Relaxed structures: Ge2SiN4

Films of Ge2SiN4 with (010) faces were cut to different thicknesses. Each has the bulk's composition, and bare surfaces. Indices refer to the conventional cell of the ordered crystal (P21/m). On the hexagonal axes of the simpler crystal in which Si and Ge aren't told apart, (010) is of the type {0001}. The in-plane lattice was held at the bulk's, and all atoms relaxed.

The (010) surface of Ge2SiN4 (P21/m), 4.6 Å film, relaxed in PBE (VASP):
21
Lattice="7.9703 -0.0021 0 -3.9171 6.9046 0 0 0 16.057" pbc="T T F"
N 3.941 2.253 6.161
N -0.895 2.387 6.38
N -1.469 6.61 6.429
N 2.37 4.96 6.489
Ge 5.618 1.453 6.587
Ge 3.864 4.098 6.621
Si 2.563 1.308 6.702
N 5.305 0.291 8.028
N 1.762 2.112 8.028
Ge -0.073 2.776 8.028
N 5.086 4.336 8.028
N 0.093 4.632 8.028
Si 1.662 5.424 8.028
Ge -1.477 5.657 8.028
Si 2.563 1.308 9.355
Ge 3.864 4.098 9.436
Ge 5.618 1.453 9.47
N 2.37 4.96 9.568
N -1.469 6.61 9.628
N -0.895 2.387 9.677
N 3.941 2.253 9.896

The (010) surface of Ge2SiN4 (P21/m), 6.1 Å film, relaxed in PBE (VASP):
28
Lattice="7.9703 -0.0021 0 -3.9171 6.9046 0 0 0 17.5855" pbc="T T F"
N 3.941 2.263 6.237
N -1.039 2.454 6.355
N -1.359 6.698 6.396
N 2.38 4.811 6.488
Ge 5.561 1.429 6.693
Ge 3.92 4.071 6.723
Si 2.563 1.371 6.811
Ge -0.101 2.788 7.884
Si 1.677 5.373 7.935
Ge -1.44 5.679 7.878
N 0.094 4.637 8.048
N 5.459 0.215 8.054
N 1.618 2.024 8.076
N 5.057 4.546 8.065
N 3.959 2.265 9.538
N -1.004 2.356 9.521
N 2.436 4.878 9.509
N -1.406 6.687 9.531
Ge 5.494 1.224 9.708
Si 2.376 1.529 9.65
Ge 4.154 4.114 9.702
Si 1.49 5.531 10.775
Ge 0.134 2.832 10.862
Ge -1.508 5.474 10.893
N 1.673 2.091 11.098
N 5.412 0.205 11.19
N 5.092 4.448 11.23
N 0.112 4.639 11.348

The (010) surface of Ge2SiN4 (P21/m), 7.6 Å film, relaxed in PBE (VASP):
35
Lattice="7.9703 -0.0021 0 -3.9171 6.9046 0 0 0 19.114" pbc="T T F"
N 3.94 2.262 6.206
N -1.024 2.43 6.371
N -1.395 6.705 6.42
N 2.399 4.813 6.529
Ge 5.562 1.407 6.628
Ge 3.95 4.079 6.667
Si 2.546 1.387 6.783
Ge -0.134 2.796 7.942
Ge -1.411 5.708 7.936
N 5.393 0.192 8.006
N 5.129 4.484 8.017
N 0.097 4.632 8.007
Si 1.682 5.347 7.997
N 1.623 2.085 8.054
Ge 5.501 1.216 9.557
Si 2.352 1.525 9.557
N -0.923 2.221 9.557
N 3.949 2.263 9.557
Ge 4.148 4.137 9.557
N 2.484 4.979 9.557
N -1.51 6.692 9.557
N 5.393 0.192 11.108
N 1.623 2.085 11.06
N 5.129 4.484 11.097
N 0.097 4.632 11.107
Si 1.682 5.347 11.117
Ge -0.134 2.796 11.172
Ge -1.411 5.708 11.178
Si 2.546 1.387 12.331
Ge 3.95 4.079 12.447
Ge 5.562 1.407 12.486
N 2.399 4.813 12.585
N -1.024 2.43 12.743
N -1.395 6.705 12.694
N 3.94 2.262 12.908
